Relaxed structures: YSc4InN6

In YSc4InN6, one N atom in 18 (site 2 of 3) was replaced by C, O or S. All runs used one cell of 36 atoms, in which the atoms and the lattice relaxed.

C substituting for N (site 2 of 3) in YSc4InN6 (C2), 1 in 18, relaxed in PBE:
36
Lattice="0.9446 -4.9037 5.3505 0.9349 4.8943 5.3436 -7.5668 0.0037 5.3556" pbc="T T T"
In -0.922 -1.596 2.704
N 0.076 -3.311 4.068
C -0.037 0.042 4.061
N -2.786 1.626 4.07
N -0.053 3.227 4.085
Sc -1.924 0.012 5.366
Sc -1.89 3.243 5.357
N -0.951 -4.827 6.602
N -0.912 -1.685 6.607
N -3.763 0.066 6.632
N -1.021 1.639 6.651
Sc -0.02 -3.27 8.011
In -2.84 -1.638 8.032
Y -5.653 -0.009 8.01
Y -0.007 0.001 8.017
Sc -2.834 1.637 8.044
In -5.686 3.265 8.032
Y -2.849 4.889 8.018
N -4.751 -4.832 9.42
N -4.769 -1.683 9.447
N -1.93 0.06 9.404
N -4.664 1.621 9.407
N -1.98 3.203 9.441
Sc -3.783 -3.253 10.695
Sc -6.616 -1.676 10.704
Sc -3.793 0.003 10.702
Sc 1.874 -0.005 10.688
Sc -0.96 1.628 10.69
Sc -6.621 1.654 10.709
Sc -3.799 3.222 10.692
N -5.626 3.209 11.936
N -5.742 -3.279 11.996
N -2.807 -1.68 11.954
N -5.647 0.06 11.996
N -2.913 1.618 11.988
Sc -4.74 1.602 13.372

O substituting for N (site 2 of 3) in YSc4InN6 (C2), 1 in 18, relaxed in PBE:
36
Lattice="0.9433 -4.8885 5.3292 0.9547 4.9076 5.3447 -7.5084 -0.0003 5.3222" pbc="T T T"
N 0.054 -3.227 4.039
N -2.821 -1.664 4.069
O 0 0.088 4.073
N -2.739 1.624 4.054
N -0.02 3.216 4.077
Sc -1.878 -3.246 5.321
Sc -1.876 3.233 5.323
Sc -1.903 0.012 5.355
N -0.877 -4.833 6.64
N -0.883 -1.677 6.597
N -3.724 0.055 6.611
N -0.992 1.615 6.598
N -3.708 3.223 6.597
In -0.034 3.203 7.942
Sc -5.622 -3.262 7.997
Sc -0.013 -3.228 7.96
In -2.812 -1.625 8.004
Y -5.619 0.005 7.989
Y 0.018 0.002 8.003
Sc -2.815 1.629 8.003
Y -2.797 4.901 8.005
N -4.717 -4.824 9.376
N -4.729 -1.665 9.401
N -1.89 0.071 9.389
N -4.635 1.643 9.384
Sc -6.563 -4.886 10.651
Sc -3.743 -3.24 10.654
Sc -6.534 -1.683 10.677
Sc -3.736 0.021 10.671
Sc -6.524 1.682 10.678
Sc -3.731 3.251 10.67
N -5.687 -3.251 11.942
N -5.598 0.078 11.926
N -5.596 3.244 11.94
N -2.85 1.654 11.951
In -4.67 -1.599 13.328

S substituting for N (site 2 of 3) in YSc4InN6 (C2), 1 in 18, relaxed in PBE:
36
Lattice="0.9393 -4.9361 5.3834 0.9423 4.9376 5.3842 -7.6278 -0.0018 5.4017" pbc="T T T"
Y -3.804 -0.004 2.698
N 0.058 -3.302 4.086
S -0.083 0.001 4.086
N -2.833 1.653 4.115
N -0.038 3.262 4.117
Sc -1.923 3.264 5.369
Sc -2.073 0.004 5.516
N -0.944 -4.871 6.672
N -0.95 -1.695 6.678
N -3.802 0.057 6.689
N -1.066 1.622 6.682
In -0.099 3.16 7.95
Sc -0.097 -3.19 7.961
Y -5.612 -0.005 8.017
Sc -5.712 -3.313 8.112
In -2.874 -1.67 8.126
Y -0.004 -0.001 8.07
Sc -2.873 1.668 8.124
N -4.803 -4.868 9.485
N -4.808 -1.695 9.514
N -1.957 0.06 9.476
N -4.723 1.657 9.496
N -1.987 3.233 9.508
Sc -3.812 -3.258 10.756
Sc -6.581 -1.778 10.843
Sc -3.816 0.01 10.803
Sc 1.875 0.011 10.755
Sc -0.981 1.649 10.751
Sc -6.564 1.769 10.837
Sc -3.816 3.247 10.763
N -5.787 -3.299 12.088
N -2.848 -1.682 12.053
N -5.698 0.072 12.079
N -2.935 1.647 12.079
N -5.684 3.262 12.054
In -4.776 -1.619 13.49
